Trigonal ScAl6GaN8 from first principles

This crystal was modelled from ScIn6GaN8 (P3m1; itself made from InN by substitution) by replacing In by Al.

We optimised the atoms and lattice with plane-wave r2SCAN in VASP, keeping the symmetry. We then ran the hybrid HSE06 (VASP) on the result. For comparison we relaxed it with PBEsol (VASP).

Computing times, on virtual CPUs of a shared Intel Xeon server
Method | k-points | One run
r2SCAN (VASP) | 10×10×1 | 3.7 min on 1 CPU
PBEsol (VASP) | 10×10×1 | 2.4 min on 1 CPU
SOGGA11-X (VASP) | 5×5×1 | 8.5 min on 8 CPUs
HSE06 (VASP) | 5×5×1 | 7.8 min on 8 CPUs
One run is the wall time to compute the 16-atom cell from scratch, at fixed geometry with those k-points, plus any analysis of its bands, orbitals and charges, which differs between methods. Semilocal runs correct the energies, forces and stresses of SOGGA11-X (VASP) and HSE06 (VASP) for a coarse k-mesh, and a single run's time leaves them out.

Optical values are for the mean permittivity over polarisations, from direct transitions, broadened by 0.1 eV or more, and lack excitons, local fields and phonons. They have a k-mesh of their own (14×14×2), which can leave them a few per cent off. For HSE06 they come from the transitions of r2SCAN, all moved by the difference between the direct gaps, which can jump by a few tenths of an eV where that gap changes its k-point or its bands. The onset of absorption is not the band gap. In tests on known crystals, it was typically 23% too low in PBEsol and 8% too low in r2SCAN, but 9% too high with the hybrid HSE06. In tests on transparent crystals, the index at 589 nm was typically 11% too high in PBEsol and 6% too high in r2SCAN, and 3 or 4% off with the hybrid HSE06. The HSE06 k-mesh is coarse, which can put its gap about 0.05 eV off.

The crystal is trigonal, P3m1 (No. 156), with a = 3.157 Å, c = 20.388 Å. Its sites are N 1b (1/3, 2/3, 0.2129), 1a (0, 0, 0.0920), 1b (1/3, 2/3, 0.4791), 1a (0, 0, 0.3329), 1b (1/3, 2/3, 0.7215), 1a (0, 0, 0.6007), 1b (1/3, 2/3, 0.9709), 1a (0, 0, 0.8502); Sc 1b (1/3, 2/3, 0.3732); Ga 1a (0, 0, 0.7534); Al 1b (1/3, 2/3, 0.1199), 1a (0, 0, 0.9989), 1a (0, 0, 0.2407), 1b (1/3, 2/3, 0.6283), 1a (0, 0, 0.5077), 1b (1/3, 2/3, 0.8777).

Property | r2SCAN | HSE06 | PBEsol
Band gap (eV) | 3.13 | 3.99 | 2.77
Formation energy (eV/atom) | −1.545 | n/a | −1.399
Volume per atom (Å³) | 11.00 | n/a | 11.02
Onset of strong absorption (10 per μm), in eV | 4.36 | 5.04 | 3.88
Reflectance at 589 nm (%) | 14.5 | 12.9 | 17.0

In r2SCAN the gap is indirect; the valence edge is mainly N p; the conduction edge is mainly Sc d. SOGGA11-X typically makes a semiconductor's gap 1.6 eV too wide. The hybrid SOGGA11-X in the program VASP disagrees on the band gap, giving 5.98 eV.

At 0 K, the machine-learned potential SevenNet-0+D3(BJ) finds no imaginary vibration in a supercell of 64 atoms.